Relaxed structures: Na2HfMoO6

A uniaxial stress strained Na2HfMoO6 along [1-100]. Positive strain is tensile. The atoms and the rest of the lattice relaxed, so that the only stress is the imposed one.

Na2HfMoO6 (R3), +0.5% uniaxial strain along [1-100], relaxed in PBEsol (VASP):
10
Lattice="-1.5946 -4.5326 -2.7483 3.1949 -4.5349 0.0005 -1.5947 -4.5332 2.7492" pbc="T T T"
O -0.468 -5.831 -1.509
O 1.078 -8.019 -1.125
O -1.515 -8.021 -0.354
Na 0.001 -10.159 0.003
Mo 0.005 -6.857 0.002
Na 0.006 -3.397 0
Hf 0.004 -0.041 0
O 1.537 -5.815 0.344
O -1.076 -5.82 1.148
O 0.453 -8.009 1.496

Na2HfMoO6 (R3), +1% uniaxial strain along [1-100], relaxed in PBEsol (VASP):
10
Lattice="-1.604 -4.5251 -2.7417 3.2093 -4.5277 0.0034 -1.6041 -4.5294 2.7488" pbc="T T T"
O -0.487 -5.846 -1.515
O 1.083 -8.015 -1.109
O -1.517 -8.027 -0.333
Na -0.009 -10.141 0.01
Mo 0.007 -6.846 0.008
Na 0.015 -3.397 0.006
Hf 0.011 -0.039 0
O 1.528 -5.789 0.331
O -1.089 -5.807 1.14
O 0.463 -7.979 1.51

Na2HfMoO6 (R3), +1.5% uniaxial strain along [1-100], relaxed in PBEsol (VASP):
10
Lattice="-1.6195 -4.4924 -2.709 3.2105 -4.4938 0.019 -1.6339 -4.5257 2.7723" pbc="T T T"
O -0.659 -5.96 -1.536
O 1.103 -7.955 -1.025
O -1.451 -8.1 -0.11
Na -0.088 -10.188 0.039
Mo -0.022 -6.834 0.042
Na 0.042 -3.48 0.046
Hf -0.002 -0.078 0
O 1.408 -5.562 0.194
O -1.144 -5.706 1.107
O 0.618 -7.702 1.619

Na2HfMoO6 (R3), +1.5% uniaxial strain along [1-100], other dimensions held, relaxed in PBEsol (VASP):
10
Lattice="-1.6124 -4.5409 -2.7515 3.2248 -4.5409 0 -1.6124 -4.5409 2.7515" pbc="T T T"
O -0.506 -5.876 -1.521
O 1.07 -8.049 -1.122
O -1.527 -8.053 -0.318
Na -0.009 -10.163 0.002
Mo 0.008 -6.864 0.004
Na 0.016 -3.401 0.005
Hf 0.014 -0.036 0.002
O 1.535 -5.81 0.303
O -1.078 -5.82 1.141
O 0.478 -7.998 1.503
